Computed properties of Nb3Ta2Mo (Amm2)

Nb3Ta2Mo was built from Nb3W2Mo (Amm2; itself made from W by substitution) by replacing W by Ta.

The geometry is from r2SCAN (our DFT code, 500 eV cutoff) under symmetry constraints. Values from the hybrid HSE06 (our DFT code) follow a separate relaxation.

Computing times, on virtual CPUs of a shared AMD EPYC server
Method | k-points | One run
r2SCAN (our DFT code) | 8×9×9 | 84 s on 1 CPU
r2SCAN+D3(BJ) (our DFT code) | 8×9×9 | 66 s on 1 CPU
SCAN+rVV10 (VASP) | 8×9×9 | not given
HSE06 (our DFT code) | 7×7×7 | 64 s on 4 CPUs
PBEsol+DMFT (w2dynamics) | 8×8×8 | not given
One run is the wall time to compute the 6-atom cell from scratch, at fixed geometry with those k-points, plus any analysis of its bands, orbitals and charges, which differs between methods. DMFT's k-points and times are for primitive cells, which can have fewer atoms, and one run covers its bands and all the iterations of its loop.

The plasma energy is the unscreened one, from the bands' slopes on the Fermi surface, which was sampled on a fine grid of its own, and not on the k-mesh. It is not the plasmon's energy, which is shifted by transitions between bands. Among metals that have been measured, Drude fits to optical data mostly come within 10% of such values for simple and noble metals. They are up to about 40% lower for transition metals and their compounds, and lower still for strongly correlated ones. The mean over directions is a root mean square. Spin-orbit coupling can matter with Ta: in tests on metals with 5d elements, it lowered the plasma energy by 5% typically and 17% at most. The resistivity is only the part that phonons cause in a perfect, ordered crystal, by the Boltzmann equation with harmonic phonons and no thermal expansion. In tests, half of 74 compounds measured 1.1 to 2 times r2SCAN's value, or 1.2 to 2.1 times PBEsol's, in part from their defects. A quarter measured more, carbides often several times as much, and a few about a third less than was computed. Spin-orbit coupling is left out, and can matter with Ta: in tests with Ta, W, Re, Ir and Pt, leaving it out put the resistivity 4 to 36% low. The mean over directions is the inverse of the mean conductivity, and is near a polycrystal's value. HSE06 tends to make a metal's bands too wide and its moments too large, so a GGA is often nearer to measurement.

The crystal is orthorhombic (Amm2). Its primitive cell in extended XYZ format, in Å:
6
Lattice="4.61 0 0 0 2.3163 4.9306 0 -2.3163 4.9306" pbc="T T T"
Nb 0 0 0.05
Nb 0 0 6.564
Nb 2.305 0 8.164
Mo 2.305 0 1.653
Ta 0 0 3.249
Ta 2.305 0 4.972

Formation energy (eV/atom): r2SCAN gives −0.051, HSE06 gives −0.056
Volume per atom (Å³): r2SCAN gives 17.55, HSE06 gives 17.45
Resistivity from phonons at 300 K (mean over directions), in μΩ cm: r2SCAN gives 19.4
Drude plasma energy (mean over directions), in eV: r2SCAN gives 7.11

It has no band gap in r2SCAN, and the states at the Fermi level are mainly Nb d and Ta d. It has none in HSE06 either. Dynamical mean-field theory (PBEsol+DMFT in w2dynamics; U = 3.2 eV and J = 0.53 eV on Mo d; U = 3 eV and J = 0.48 eV on Nb d) describes the paramagnet at 600 K. Such results depend on U and J. The paramagnet is a Fermi liquid. It has a mass enhancement of 1.1 and no large unscreened d moment.

At 0 K, r2SCAN finds no imaginary vibration in a supercell of 162 atoms.